Relaxed structures: NiBiO4

Films of NiBiO4 were cut with (100) or (110) faces. Each has the bulk's composition, and bare surfaces. Indices refer to the conventional cell of the ordered crystal (I41md). On the tetragonal axes of the simpler crystal in which Ni and Bi aren't told apart, (100) is of the type {110} and (110) is of the type {100}. The in-plane lattice was held at the bulk's, and all atoms relaxed.

The (100) surface of NiBiO4 (I41md), 10.0 Å film, spin-polarized, relaxed in r2SCAN:
36
Lattice="6.7324 0 0 0 6.1565 0 0 0 22.2717" pbc="T T F"
O 3.366 0.219 6.534
O 3.366 2.874 6.523
O 1.218 4.768 7.541
O 5.515 4.768 7.541
Bi 3.366 4.637 7.627
O 1.293 1.416 7.763
O 5.439 1.416 7.763
Ni 3.366 1.566 7.807
Bi 0 3.076 7.818
Ni 0 0.04 7.879
O 3.366 0.107 9.042
O 3.366 3.035 9.039
O 0 3.224 9.877
O 0 6.017 9.855
Bi 0 1.527 11.136
O 2.098 1.685 11.136
O 4.634 1.685 11.136
Ni 3.366 3.132 11.136
O 2.068 4.506 11.136
O 4.664 4.506 11.136
Ni 0 4.643 11.136
Bi 3.366 6.142 11.136
O 0 3.224 12.395
O 0 6.017 12.417
O 3.366 0.107 13.229
O 3.366 3.035 13.233
Ni 0 0.04 14.393
O 1.293 1.416 14.509
O 5.439 1.416 14.509
Ni 3.366 1.566 14.465
Bi 0 3.076 14.454
Bi 3.366 4.637 14.645
O 1.218 4.768 14.731
O 5.515 4.768 14.731
O 3.366 0.219 15.738
O 3.366 2.874 15.749

The (100) surface of NiBiO4 (I41md), 10.0 Å film, spin-polarized, relaxed in PBEsol (doubtful):
36
Lattice="6.6851 0 0 0 6.2055 0 0 0 22.2717" pbc="T T F"
O 3.343 0.267 6.593
O 3.343 2.869 6.646
O 1.21 4.868 7.521
O 5.475 4.868 7.521
Bi 3.343 4.674 7.689
O 1.303 1.387 7.837
O 5.382 1.387 7.837
Bi 0 3.096 7.793
Ni 0 0.037 7.935
Ni 3.343 1.538 7.893
O 3.343 0.101 9.057
O 3.343 3.06 9.171
O 0 3.28 9.869
O 0 6.042 9.856
Bi 0 1.559 11.136
O 2.113 1.714 11.136
O 4.572 1.714 11.136
Ni 3.343 3.129 11.136
O 2.034 4.525 11.136
O 4.651 4.525 11.136
Ni 0 4.677 11.136
Bi 3.343 6.179 11.136
O 0 3.28 12.402
O 0 6.042 12.416
O 3.343 3.06 13.101
O 3.343 0.101 13.215
Ni 0 0.037 14.336
O 1.303 1.387 14.435
O 5.382 1.387 14.435
Ni 3.343 1.538 14.379
Bi 0 3.096 14.479
Bi 3.343 4.674 14.583
O 1.21 4.868 14.75
O 5.475 4.868 14.75
O 3.343 2.869 15.625
O 3.343 0.267 15.679
